Computed properties of Ni3PdTe4 (P2/m)

This crystal was built from Mn3PdTe4 (P2/m; itself made from MnTe by substitution) by replacing Mn by Ni.

Structure relaxed by PBE in the program VASP. Relaxed separately: the machine-learned potential MACE-MPA-0.

Computing times, on virtual CPUs of a shared server
Method | k-points | One run
PBE (VASP) | 6×9×5 | 4.7 min on 2 CPUs
MACE-MPA-0 | n/a | under 1 s on 1 CPU
One run is the wall time to compute the 8-atom cell from scratch, at fixed geometry with those k-points, plus any analysis of its bands, orbitals and charges, which differs between methods.

The density of states is a broadened average over interpolated bands, and can be 20% or more from the value at the Fermi level itself. The properties listed below are for a state with no moment on Ni.

data_Ni3PdTe4
_symmetry_space_group_name_H-M 'P2/m'
_symmetry_Int_Tables_number 10
_cell_length_a 5.414
_cell_length_b 4.053
_cell_length_c 7.113
_cell_angle_alpha 90
_cell_angle_beta 91.01
_cell_angle_gamma 90
loop_
_atom_site_label
_atom_site_fract_x
_atom_site_fract_y
_atom_site_fract_z
Ni1 0.5 0 0
Ni2 0 0.5 0.5
Ni3 0.5 0.5 0.5
Pd1 0 0 0
Te1 0.7301 0.5 0.1751
Te2 0.2491 0 0.3427

At 0 K, MACE-MPA-0 finds no imaginary vibration in a supercell of 32 atoms.

Formation energy (eV/atom): PBE gives −0.220, MACE-MPA-0 gives −0.238
Volume per atom (Å³): PBE gives 19.51, MACE-MPA-0 gives 19.63
Bulk modulus (GPa): MACE-MPA-0 gives 92
Density of states at E_F (states/eV per atom): PBE gives 0.56

It has no band gap in PBE, and the states at the Fermi level are mainly Ni d and Te p.